Tetragonal Be2SnGeP4 from first principles

The starting structure is a calculated one from the Open Quantum Materials Database.

How was it computed?
We optimised the atoms and lattice with plane-wave PBEsol in GPAW, keeping the symmetry. For comparison we relaxed it with the hybrid HSE06 (VASP), the machine-learned potential PET-OMAD-S and r2SCAN (GPAW).

Computing times, on virtual CPUs of a shared Intel Xeon server
Method | k-points | One run
PBEsol (GPAW) | 7×7×7 | 1.7 min on 2 CPUs
r2SCAN (GPAW) | 7×7×7 | 2.2 min on 6 CPUs
TASK (VASP) | 7×7×7 | not given
HSE06 (VASP) | 3×3×3 | not given
HSE12s (VASP) | 3×3×3 | not given
PET-OMAD-S | n/a | under 1 s on 1 CPU
One run is the wall time to compute the 8-atom cell from scratch, at fixed geometry with those k-points, plus any analysis of its bands, orbitals and charges, which differs between methods. Semilocal runs correct the energies, forces and stresses of HSE06 (VASP) and HSE12s (VASP) for a coarse k-mesh, and a single run's time leaves them out.

The formation energy's elemental references include orthorhombic P. The HSE06 k-mesh is coarse, which can put its gap about 0.05 eV off.

Where are the atoms?
The crystal is tetragonal (I-4). Its primitive cell in POSCAR format:
Be2SnGeP4
1.0
-2.638 2.638 5.3086
2.638 -2.638 5.3086
2.638 2.638 -5.3086
Be P Ge Sn
2 4 1 1
Direct
0 0 0
0.25 0.75 0.5
0.9211 0.3656 0.0266
0.6344 0.661 0.5555
0.339 0.8945 0.9734
0.1055 0.0789 0.4445
0.75 0.25 0.5
0.5 0.5 0

Be has 4 P at 2.16 to 2.19 Å; Sn has 4 P at 2.49 Å; Ge has 4 P at 2.35 Å.

What does the calculation predict?
Property | PBEsol | HSE06 | PET-OMAD-S | r2SCAN
Band gap (eV) | 0.78 | 1.64 | n/a | 1.19
Formation energy (eV/atom) | −0.253 | −0.302 | −0.247 | −0.313
Volume per atom (Å³) | 18.47 | 18.50 | 18.39 | 18.72
Bulk modulus (GPa) | 84 | n/a | 80 | 85
Harmonic-mean electron mass (m_e) | 0.332 | 0.350 | n/a | 0.359
Harmonic-mean hole mass (m_e) | 0.24 | 0.25 | n/a | 0.25
Shear modulus (GPa) | 57 | n/a | 50 | 61
Debye temperature from elasticity (K) | 485 | n/a | 456 | 505

In PBEsol the gap is indirect; the valence edge is mainly P p; the conduction edge is mainly P p and Sn s.

What is known of its stability?
At 0 K, PBEsol finds no imaginary vibration at the zone centre.